Relaxed structures: AgInS2

The Ag and In atoms of AgInS2 were arranged in different patterns on the sites that they share. All patterns used one cell of 16 atoms with 8 of these sites, and the atoms and the lattice relaxed.

AgInS2 (Fdd2), relaxed in PBEsol (VASP):
{"group": "Fdd2", "cell": {"a": 8.206, "b": 8.207, "c": 11.333}, "sites": [["Ag", "8a", 0, 0, 0.2501], ["In", "8a", 0, 0, 0.75], ["S", "16b", 0.0023, 0.2522, 0.125]]}

AgInS2 (Pmm2), relaxed in PBEsol (VASP):
{"group": "Pmm2", "cell": {"a": 4.011, "b": 4.012, "c": 5.919}, "sites": [["Ag", "1a", 0, 0, 0], ["In", "1d", 0.5, 0.5, 0.5], ["S", "1b", 0, 0.5, 0.2521], ["S", "1c", 0.5, 0, 0.7479]]}

AgInS2 (Aem2), relaxed in PBEsol (VASP):
{"group": "Aem2", "cell": {"a": 8.181, "b": 8.189, "c": 11.454}, "sites": [["Ag", "4a", 0, 0, 0.0092], ["Ag", "4c", 0.2452, 0.25, 0.7535], ["In", "4b", 0.5, 0, 0.4934], ["In", "4c", 0.2361, 0.25, 0.2525], ["S", "4c", 0.0004, 0.25, 0.6288], ["S", "4c", 0.4968, 0.25, 0.1254], ["S", "8d", 0.2484, 0.0016, 0.3774]]}

AgInS2 (Ama2), relaxed in PBEsol (VASP):
{"group": "Ama2", "cell": {"a": 8.186, "b": 8.169, "c": 11.463}, "sites": [["Ag", "4a", 0, 0, 0.9967], ["Ag", "4b", 0.25, 0.2431, 0.7486], ["In", "4a", 0, 0, 0.5099], ["In", "4b", 0.25, 0.2761, 0.2537], ["S", "4b", 0.25, 0.0061, 0.375], ["S", "4b", 0.25, 0.0065, 0.8812], ["S", "8c", 0.0043, 0.2463, 0.1262]]}
